Relaxed structures: Ru3RhCo2Al6

In Ru3RhCo2Al6, a fraction x of the Ru atoms was replaced by Cu. Every composition used one cell of 12 atoms with 3 of these sites, and the atoms and the lattice relaxed.

Ru3RhCo2Al6 (Cmmm), relaxed in PBEsol (GPAW):
{"group": "Cmmm", "cell": {"a": 5.846, "b": 17.537, "c": 2.964}, "sites": [["Al", "4e", 0.25, 0.25, 0], ["Al", "8p", 0.2436, 0.086, 0], ["Co", "4j", 0, 0.1678, 0.5], ["Rh", "2c", 0, 0.5, 0.5], ["Ru", "2d", 0, 0, 0.5], ["Ru", "4j", 0, 0.3318, 0.5]]}

Ru3RhCo2Al6 (Cmmm), relaxed in vdW-DF2 (SIESTA):
{"group": "Cmmm", "cell": {"a": 6.02, "b": 18.062, "c": 3.055}, "sites": [["Al", "4e", 0.25, 0.25, 0], ["Al", "8p", 0.2426, 0.0863, 0], ["Co", "4j", 0, 0.1678, 0.5], ["Rh", "2c", 0, 0.5, 0.5], ["Ru", "2d", 0, 0, 0.5], ["Ru", "4j", 0, 0.3316, 0.5]]}

Cu3RhCo2Al6 (Cmmm), spin-polarized, relaxed in vdW-DF2 (SIESTA):
{"group": "Cmmm", "cell": {"a": 6.006, "b": 18.024, "c": 2.999}, "sites": [["Al", "4e", 0.25, 0.25, 0], ["Al", "8p", 0.2404, 0.087, 0], ["Co", "4j", 0, 0.1696, 0.5], ["Cu", "2d", 0, 0, 0.5], ["Cu", "4j", 0, 0.3322, 0.5], ["Rh", "2c", 0, 0.5, 0.5]]}
